Relaxed structures: CaMgAl

In CaMgAl, one Al atom in 9 (next to 6 Ca and 3 Mg) was replaced by Ge, Cd or In. All runs used one cell of 27 atoms, in which the atoms and the lattice relaxed.

CaMgAl (P-62m), relaxed in r2SCAN (doubtful: the k-mesh, or the interpolation on it, may be too coarse):
{"group": "P-62m", "cell": {"a": 8.058, "c": 4.098}, "sites": [["Al", "1a", 0, 0, 0], ["Al", "2d", "1/3", "2/3", 0.5], ["Ca", "3f", 0, 0.4067, 0], ["Mg", "3g", 0, 0.745, 0.5]]}

CaMgAl (P-62m), relaxed in PBEsol (doubtful: the k-mesh, or the interpolation on it, may be too coarse):
{"group": "P-62m", "cell": {"a": 8.015, "c": 4.034}, "sites": [["Al", "1b", 0, 0, 0.5], ["Al", "2c", "1/3", "2/3", 0], ["Ca", "3g", 0, 0.4049, 0.5], ["Mg", "3f", 0, 0.7424, 0]]}

CaMgAl (P-62m), relaxed in HSE06 (doubtful: the k-mesh, or the interpolation on it, may be too coarse):
{"group": "P-62m", "cell": {"a": 8.098, "c": 4.078}, "sites": [["Al", "1b", 0, 0, 0.5], ["Al", "2c", "1/3", "2/3", 0], ["Ca", "3g", 0, 0.405, 0.5], ["Mg", "3f", 0, 0.7431, 0]]}

Ge substituting for Al (next to 6 Ca and 3 Mg) in CaMgAl (P-62m), 1 in 9, relaxed in r2SCAN (doubtful: the k-mesh, or the interpolation on it, may be too coarse):
{"group": "R3", "cell": {"a": 13.881, "c": 12.24}, "sites": [["Al", "3a", 0, 0, 0.1273], ["Al", "3a", 0, 0, 0.8735], ["Al", "9b", 0.0065, 0.3382, 0.1666], ["Al", "9b", 0.0115, 0.6763, 0.3331], ["Ca", "9b", 0.1838, 0.0554, 0.3265], ["Ca", "9b", 0.1855, 0.0562, 0.6729], ["Ca", "9b", 0.1891, 0.4491, 0.6673], ["Ge", "3a", 0, 0, 0.4995], ["Mg", "9b", 0.0803, 0.5785, 0.82], ["Mg", "9b", 0.081, 0.8408, 0.5002], ["Mg", "9b", 0.0845, 0.5811, 0.5132]]}

Ge substituting for Al (next to 6 Ca and 3 Mg) in CaMgAl (P-62m), 1 in 9, relaxed in PBEsol (doubtful: the k-mesh, or the interpolation on it, may be too coarse):
{"group": "R3", "cell": {"a": 13.803, "c": 12.071}, "sites": [["Al", "3a", 0, 0, 0.1275], ["Al", "3a", 0, 0, 0.8733], ["Al", "9b", 0.0064, 0.3382, 0.1666], ["Al", "9b", 0.0113, 0.6758, 0.333], ["Ca", "9b", 0.1844, 0.0566, 0.3264], ["Ca", "9b", 0.186, 0.0572, 0.673], ["Ca", "9b", 0.1897, 0.4487, 0.6673], ["Ge", "3a", 0, 0, 0.4995], ["Mg", "9b", 0.0814, 0.5779, 0.8202], ["Mg", "9b", 0.0819, 0.8421, 0.4999], ["Mg", "9b", 0.0855, 0.5803, 0.5133]]}

Ge substituting for Al (next to 6 Ca and 3 Mg) in CaMgAl (P-62m), 1 in 9, relaxed in HSE06 (doubtful: the k-mesh, or the interpolation on it, may be too coarse):
{"group": "R3", "cell": {"a": 13.954, "c": 12.179}, "sites": [["Al", "3a", 0, 0, 0.1264], ["Al", "3a", 0, 0, 0.8744], ["Al", "9b", 0.0065, 0.3384, 0.1666], ["Al", "9b", 0.0108, 0.6756, 0.333], ["Ca", "9b", 0.1841, 0.0567, 0.3262], ["Ca", "9b", 0.1859, 0.0575, 0.673], ["Ca", "9b", 0.1899, 0.4486, 0.6674], ["Ge", "3a", 0, 0, 0.4994], ["Mg", "9b", 0.0807, 0.5775, 0.8202], ["Mg", "9b", 0.082, 0.8421, 0.4998], ["Mg", "9b", 0.0857, 0.5803, 0.5136]]}

Cd substituting for Al (next to 6 Ca and 3 Mg) in CaMgAl (P-62m), 1 in 9, relaxed in r2SCAN (doubtful: the k-mesh, or the interpolation on it, may be too coarse):
{"group": "R3", "cell": {"a": 13.446, "c": 13.403}, "sites": [["Al", "3a", 0, 0, 0.171], ["Al", "3a", 0, 0, 0.8289], ["Al", "9b", 0, 0.3334, 0.5], ["Al", "9b", 0.0001, 0.6682, 0], ["Ca", "9b", 0.191, 0.0527, 0.0004], ["Ca", "9b", 0.1922, 0.4704, 0.9996], ["Ca", "9b", 0.1922, 0.4704, 0.3332], ["Cd", "3a", 0, 0, 0.5], ["Mg", "9b", 0.0741, 0.5831, 0.1664], ["Mg", "9b", 0.0802, 0.8281, 0.1679], ["Mg", "9b", 0.0813, 0.8294, 0.8324]]}

Cd substituting for Al (next to 6 Ca and 3 Mg) in CaMgAl (P-62m), 1 in 9, relaxed in PBEsol (doubtful: the k-mesh, or the interpolation on it, may be too coarse):
{"group": "R3", "cell": {"a": 13.342, "c": 13.259}, "sites": [["Al", "3a", 0, 0, 0.4965], ["Al", "3a", 0, 0, 0.8367], ["Al", "9b", 0, 0.6679, 0.6667], ["Al", "9b", 0.0002, 0.3334, 0.5], ["Ca", "9b", 0.1918, 0.0534, 0.667], ["Ca", "9b", 0.1926, 0.4705, 0], ["Ca", "9b", 0.1927, 0.4704, 0.6662], ["Cd", "3a", 0, 0, 0.1667], ["Mg", "9b", 0.076, 0.5831, 0.8331], ["Mg", "9b", 0.0808, 0.8292, 0.8344], ["Mg", "9b", 0.0817, 0.8301, 0.4993]]}

Cd substituting for Al (next to 6 Ca and 3 Mg) in CaMgAl (P-62m), 1 in 9, relaxed in HSE06 (doubtful: the k-mesh, or the interpolation on it, may be too coarse):
{"group": "R3", "cell": {"a": 13.5, "c": 13.415}, "sites": [["Al", "3a", 0, 0, 0.4954], ["Al", "3a", 0, 0, 0.8377], ["Al", "9b", 0, 0.6681, 0.6667], ["Al", "9b", 0.0006, 0.3337, 0.8333], ["Ca", "9b", 0.1908, 0.0528, 0.6672], ["Ca", "9b", 0.1919, 0.47, 0.0008], ["Ca", "9b", 0.192, 0.4699, 0.6653], ["Cd", "3a", 0, 0, 0.1666], ["Mg", "9b", 0.0733, 0.5825, 0.8331], ["Mg", "9b", 0.0805, 0.8286, 0.8345], ["Mg", "9b", 0.0816, 0.8302, 0.4992]]}

In substituting for Al (next to 6 Ca and 3 Mg) in CaMgAl (P-62m), 1 in 9, relaxed in r2SCAN (doubtful: the k-mesh, or the interpolation on it, may be too coarse):
{"group": "R3", "cell": {"a": 13.997, "c": 12.309}, "sites": [["Al", "3a", 0, 0, 0.1678], ["Al", "3a", 0, 0, 0.8326], ["Al", "9b", 0.0001, 0.3331, 0.8333], ["Al", "9b", 0.0003, 0.6677, 0], ["Ca", "9b", 0.1966, 0.4667, 0.9991], ["Ca", "9b", 0.1969, 0.0615, 0.0003], ["Ca", "9b", 0.1969, 0.4672, 0.3339], ["In", "3a", 0, 0, 0.4995], ["Mg", "9b", 0.0816, 0.5802, 0.1667], ["Mg", "9b", 0.0846, 0.8367, 0.8326], ["Mg", "9b", 0.0847, 0.8367, 0.1674]]}

In substituting for Al (next to 6 Ca and 3 Mg) in CaMgAl (P-62m), 1 in 9, relaxed in PBEsol (doubtful: the k-mesh, or the interpolation on it, may be too coarse):
{"group": "R3", "cell": {"a": 13.924, "c": 12.114}, "sites": [["Al", "3a", 0, 0, 0.1679], ["Al", "3a", 0, 0, 0.8325], ["Al", "9b", 0.0001, 0.3331, 0.8333], ["Al", "9b", 0.0002, 0.6677, 0], ["Ca", "9b", 0.1971, 0.4659, 0.9991], ["Ca", "9b", 0.1974, 0.4664, 0.3339], ["Ca", "9b", 0.1975, 0.0627, 0.0003], ["In", "3a", 0, 0, 0.4996], ["Mg", "9b", 0.0828, 0.5794, 0.1667], ["Mg", "9b", 0.0855, 0.8386, 0.8325], ["Mg", "9b", 0.0855, 0.8386, 0.1675]]}

In substituting for Al (next to 6 Ca and 3 Mg) in CaMgAl (P-62m), 1 in 9, relaxed in HSE06 (doubtful: the k-mesh, or the interpolation on it, may be too coarse):
{"group": "R3", "cell": {"a": 14.075, "c": 12.246}, "sites": [["Al", "3a", 0, 0, 0.1682], ["Al", "3a", 0, 0, 0.8321], ["Al", "9b", 0.0001, 0.3331, 0.8333], ["Al", "9b", 0.0004, 0.6667, 0.6667], ["Ca", "9b", 0.1967, 0.4656, 0.9987], ["Ca", "9b", 0.1968, 0.4663, 0.3343], ["Ca", "9b", 0.1975, 0.063, 0.0003], ["In", "3a", 0, 0, 0.4996], ["Mg", "9b", 0.0824, 0.5796, 0.1668], ["Mg", "9b", 0.085, 0.8379, 0.8328], ["Mg", "9b", 0.0854, 0.8381, 0.1672]]}
